Rb2KTeH (P4/mmm)

The starting structure is a calculated one from the Alexandria database (agm001619616).

Method
The geometry is from r2SCAN (our DFT code, 500 eV cutoff) under symmetry constraints. Single-point runs followed with the hybrid HSE06 (VASP). Values from PBEsol (our DFT code) follow a separate relaxation.

Computing times, on virtual CPUs of a shared AMD EPYC server
Method | k-points | One run
r2SCAN (our DFT code) | 5×5×5 | 29 s on 1 CPU
PBEsol (our DFT code) | 5×5×5 | 13 s on 1 CPU
r2SCAN+D3(BJ)-ATM (our DFT code) | 5×5×5 | 13 s on 1 CPU
HSE06 (VASP) | 3×3×3 | not given
DD-PBE0 (VASP) | 3×3×3 | not given
One run is the wall time to compute the 5-atom cell from scratch, at fixed geometry with those k-points, plus any analysis of its bands, orbitals and charges, which differs between methods. One run of DD-PBE0 (VASP) leaves out the run for its permittivity.

Spin-orbit coupling is left out of the properties listed below, though the crystal holds Te.

Structure
The crystal is tetragonal (P4/mmm). Its primitive cell in JSON:
{"lattice_angstrom": [[5.5656, 0.0, 0.0], [0.0, 0.0, -5.5656], [0.0, 5.4494, 0.0]], "species": ["H", "K", "Rb", "Rb", "Te"], "fractional": [[0.0, 0.0, 0.5], [0.0, 0.0, 0.0], [0.0, 0.5, 0.5], [0.5, 0.0, 0.5], [0.5, 0.5, 0.0]]}

Rb has 2 H at 2.78 and 4 Te at 3.89 Å; K has 2 H at 2.72 and 4 Te at 3.94 Å.

Stability
At 0 K, r2SCAN finds no imaginary vibration at the zone centre, though the machine-learned potential SevenNet-l3i5 finds it unstable, with imaginary vibration in a supercell of 40 atoms (down to 31i cm⁻¹).

Properties
Property | Method and value
Band gap (eV) | r2SCAN gives 2.89, HSE06 gives 3.24, PBEsol gives 2.36
Formation energy (eV/atom) | r2SCAN gives −0.847, PBEsol gives −0.680
Volume per atom (Å³) | r2SCAN gives 33.76, PBEsol gives 32.55
Mean static permittivity | r2SCAN gives 11.3, PBEsol gives 12.9
Bulk modulus (GPa) | PBEsol gives 15
Harmonic-mean electron mass (m_e) | r2SCAN gives 0.455, PBEsol gives 0.441

In r2SCAN the gap is indirect; the valence edge is mainly Te p. The hybrid DD-PBE0 in the program VASP disagrees on the band gap, giving 4.14 eV.